Tetragonal CdHfN2 from first principles

CdHfN2 was modelled from ZnHfN2 (I-42d) by replacing Zn by Cd.

How was it computed?
r2SCAN: meta-GGA DFT (our DFT code), gave the structure
HSE06: hybrid DFT (our DFT code), at the r2SCAN geometry
PBEsol: plane-wave DFT (our DFT code), relaxed for itself
MACE-MPA-0+D3(BJ): machine-learned potential, relaxed for itself

Computing times, on virtual CPUs of a shared AMD EPYC server
Method | k-points | One run
r2SCAN (our DFT code) | 7×7×7 | 60 s on 1 CPU
PBEsol (our DFT code) | 7×7×7 | 30 s on 1 CPU
LAK (VASP) | 7×7×7 | not given
MS-B86bl (VASP) | 7×7×7 | not given
DD-RSH-CAM (our DFT code) | 4×4×4 | 2.2 min on 1 CPU
HSE06 (our DFT code) | 3×3×3 | 40 s on 1 CPU
HSE06+BSE (VASP) | 7×7×7 | not given
MACE-MPA-0+D3(BJ) | n/a | under 1 s on 1 CPU
One run is the wall time to compute the 8-atom cell from scratch, at fixed geometry with those k-points, plus any analysis of its bands, orbitals and charges, which differs between methods. One run of DD-RSH-CAM (our DFT code) leaves out the run for its permittivity. Semilocal runs correct the energies, forces and stresses of HSE06 (our DFT code) for a coarse k-mesh, and a single run's time leaves them out. The time of a method with +BSE in its name includes its semilocal bands and screening, but not the run whose gap it borrows.

The HSE06 k-mesh is coarse, which can put its gap about 0.05 eV off.

What does the calculation predict?
Property | r2SCAN | HSE06 | PBEsol | MACE-MPA-0+D3(BJ)
Band gap (eV) | 1.80 | 2.46 | 1.44 | n/a
Formation energy (eV/atom) | −0.931 | n/a | −0.796 | −0.862
Volume per atom (Å³) | 15.54 | n/a | 15.26 | 15.45
Mean static permittivity | 11.4 | n/a | 11.9 | n/a
Bulk modulus (GPa) | n/a | n/a | 138 | 127
Harmonic-mean electron mass (m_e) | 0.471 | 0.462 | 0.460 | n/a
Long-wavelength refractive index | 2.49 | n/a | 2.61 | n/a
Shear modulus (GPa) | n/a | n/a | 41 | 41

In r2SCAN the gap is indirect; the valence edge is mainly N p; the conduction edge is mainly N s and Cd s. Excitons were added by the Bethe-Salpeter equation (HSE06+BSE, in VASP), on r2SCAN bands moved rigidly to the gap of HSE06. The equation's k-mesh and limited bands can put its refractive index 5% off, or 10% near the absorption edge. HSE06's gap is often 1 to 3 eV too narrow in a wide-gap crystal, and about 1 eV in a thin film, which puts the excitons too low by as much, and an index up to 15% too high. In HSE06+BSE, the mean refractive index at 589 nm is 2.68.

What is known of its stability?
At 0 K, r2SCAN finds no imaginary vibration at the zone centre.

Where are the atoms?
{"space_group": "I-42d (No. 122)", "abc_angstrom": [5.027, 5.027, 9.836], "angles": [90, 90, 90], "sites": [["N", "8d", 0.25, 0.2104, 0.375], ["Cd", "4a", 0, 0, 0], ["Hf", "4b", 0, 0, 0.5]]}

Hf has 4 N at 2.05 Å; Cd has 4 N at 2.28 Å.